Crystal record: Cu5Zn4In (P4/mmm)

The starting structure is a calculated one from the Alexandria database (agm006115485).

Method
We optimised the atoms and lattice with plane-wave r2SCAN in our DFT code, keeping the symmetry. For comparison we relaxed it with the hybrid HSE06 (our DFT code), PBEsol (our DFT code) and the machine-learned potential MACE-MPA-0.

Computing times, on virtual CPUs of a shared AMD EPYC server
Method | k-points | One run
r2SCAN (our DFT code) | 10×10×2 | 60 s on 1 CPU
r2SCAN (VASP) | 10×10×2 | not given
PBEsol (our DFT code) | 10×10×2 | 38 s on 1 CPU
r2SCAN-L (VASP) | 10×10×2 | not given
r2SCAN+SOC (our DFT code) | 10×10×2 | 73 s on 2 CPUs
HSE06 (our DFT code) | 10×10×2 | 41 s on 6 CPUs
MACE-MPA-0 | n/a | under 1 s on 1 CPU
One run is the wall time to compute the 10-atom cell from scratch, at fixed geometry with those k-points, plus any analysis of its bands, orbitals and charges, which differs between methods.

A machine-learned potential finds that this structure, once disturbed, distorts and gains at least 11 meV per atom. HSE06 tends to make a metal's bands too wide and its moments too large, so a GGA is often nearer to measurement. The density of states is a broadened average over interpolated bands, and can be 20% or more from the value at the Fermi level itself. The k-mesh alone can make changes of about 3% in the density of states, so its trend here is hardly resolved.

Structure
The crystal is tetragonal, P4/mmm (No. 123), with a = 3.018 Å, c = 14.572 Å. Its sites are Cu 1a (0, 0, 0), 2g (0, 0, 0.1907), 2g (0, 0, 0.3771); Zn 2h (1/2, 1/2, 0.0946), 2h (1/2, 1/2, 0.2841); In 1d (1/2, 1/2, 1/2).

Properties
Property | r2SCAN | HSE06 | PBEsol | MACE-MPA-0
Formation energy (eV/atom) | −0.060 | −0.089 | −0.056 | −0.045
Volume per atom (Å³) | 13.27 | 13.82 | 13.11 | 13.83
Bulk modulus (GPa) | n/a | 104 | 125 | 104
Density of states at E_F (states/eV per atom) | 0.22 | 0.19 | 0.23 | n/a
Highest phonon at Γ (cm⁻¹) | n/a | 190 | 206 | 183

It has no band gap in r2SCAN. It has none in HSE06 either.

Stability
At 0 K, MACE-MPA-0 finds it unstable, with imaginary vibration in a supercell of 40 atoms (down to 36i cm⁻¹).